Computed properties of Cu2SiO3 (Imm2)

Cu2SiO3 was modelled from Cu2SiS3 (Imm2) by replacing S by O.

How was it computed?
r2SCAN: meta-GGA DFT (our DFT code), gave the structure
PBEsol: plane-wave DFT (our DFT code), relaxed for itself
PET-OMat-S: machine-learned potential, relaxed for itself

Computing times, on virtual CPUs of a shared AMD EPYC server
Method | k-points | One run
r2SCAN (our DFT code) | 14×14×14 | 2.6 min on 1 CPU
PBEsol (our DFT code) | 14×14×14 | 1.9 min on 1 CPU
MS1 (VASP) | 14×14×14 | not given
MS2 (VASP) | 14×14×14 | not given
HSE06 (VASP) | 14×14×14 | not given
PET-OMat-S | n/a | under 1 s on 1 CPU
One run is the wall time to compute the 6-atom cell from scratch, at fixed geometry with those k-points, plus any analysis of its bands, orbitals and charges, which differs between methods. HSE06 (VASP) takes its exact exchange from every second k-point along each axis.

The cell's proportions changed by 26% as it relaxed. A machine-learned potential finds that this structure, once disturbed, distorts and gains at least 20 meV per atom. The density of states is a broadened average over interpolated bands, and can be 20% or more from the value at the Fermi level itself.

Where are the atoms?
The crystal is orthorhombic (Imm2). Its primitive cell in fractional coordinates:
a, b, c = 2.83, 5.205, 5.285 Å; α, β, γ = 60.5°, 105.53°, 90°
Si 0 0.0383 0
O 0.5 0.8575 0
O 0.1557 0.0464 0.3113
O 0.8443 0.3577 0.6887
Cu 0.3554 0.6448 0.7107
Cu 0.6446 0.3555 0.2893

What does the calculation predict?
Method | Formation energy (eV/atom) | Volume per atom (Å³) | Density of states at E_F (states/eV per atom) | Highest phonon at Γ (cm⁻¹)
r2SCAN | −1.471 | 10.75 | 0.25 | n/a
PBEsol | −1.345 | 10.60 | 0.31 | 944
PET-OMat-S | n/a | 11.07 | n/a | 922

It has no band gap in r2SCAN, and the states at the Fermi level are mainly Cu d. The hybrid HISS in our DFT code has no result, as it relaxes the crystal to another structure. The hybrid HSE06 in our DFT code has no result, as it relaxes the crystal to another structure.

What is known of its stability?
At 0 K, PBEsol finds it unstable, with imaginary vibration at the zone centre (down to 89i cm⁻¹).